Relaxed structures: InAlO3

The amount of Cd in InAlO3 was varied, by putting it in place of one Al atom in cells of 40 and 20 atoms. In each cell the atoms and the lattice relaxed.

Cd substituting for Al in InAlO3 (R32), 12.5% Cd, spin-polarized, relaxed in PBE (Quantum ESPRESSO):
{"group": "R3", "cell": {"a": 10.558, "c": 13.922}, "sites": [["Al", "3a", 0, 0, 0.1049], ["Al", "9b", 0.0073, 0.5048, 0.1014], ["Al", "9b", 0.167, 0.3341, 0.2299], ["Cd", "3a", 0, 0, 0.8804], ["In", "3a", 0, 0, 0.3906], ["In", "3a", 0, 0, 0.6053], ["In", "9b", 0.1642, 0.8309, 0.7238], ["In", "9b", 0.167, 0.3357, 0.9396], ["O", "9b", 0, 0.805, 0.8292], ["O", "9b", 0.002, 0.3394, 0.1699], ["O", "9b", 0.002, 0.6357, 0.9962], ["O", "9b", 0.0052, 0.8398, 0.1692], ["O", "9b", 0.0073, 0.1456, 0.0117], ["O", "9b", 0.0314, 0.1985, 0.3341], ["O", "9b", 0.1671, 0.1626, 0.4984], ["O", "9b", 0.1691, 0.4709, 0.3361]]}

Cd substituting for Al in InAlO3 (R32), 25% Cd, spin-polarized, relaxed in PBE (Quantum ESPRESSO):
20
Lattice="-5.3117 0 0 -2.6558 4.6 0 2.6558 1.5333 -9.4274" pbc="T T T"
In -2.656 4.6 -8.665
Al -2.656 1.533 -8.063
O -1.037 1.268 -7.141
O -3.235 3.068 -7.141
O -1.04 4.864 -7.141
Cd 0 3.067 -6.385
In -2.656 4.6 -5.557
O -4.609 1.736 -4.533
O -1.504 3.124 -4.533
O -4.51 4.34 -4.533
In -2.656 1.533 -3.819
Al -5.312 3.067 -3.243
O -0.857 1.543 -2.308
O -3.564 3.086 -2.308
O -6.203 4.571 -2.308
Al -2.656 4.6 -1.464
In -2.656 1.533 -0.883
O -1.442 0.035 -0.036
O -4.56 1.232 -0.036
O -1.965 3.333 -0.036
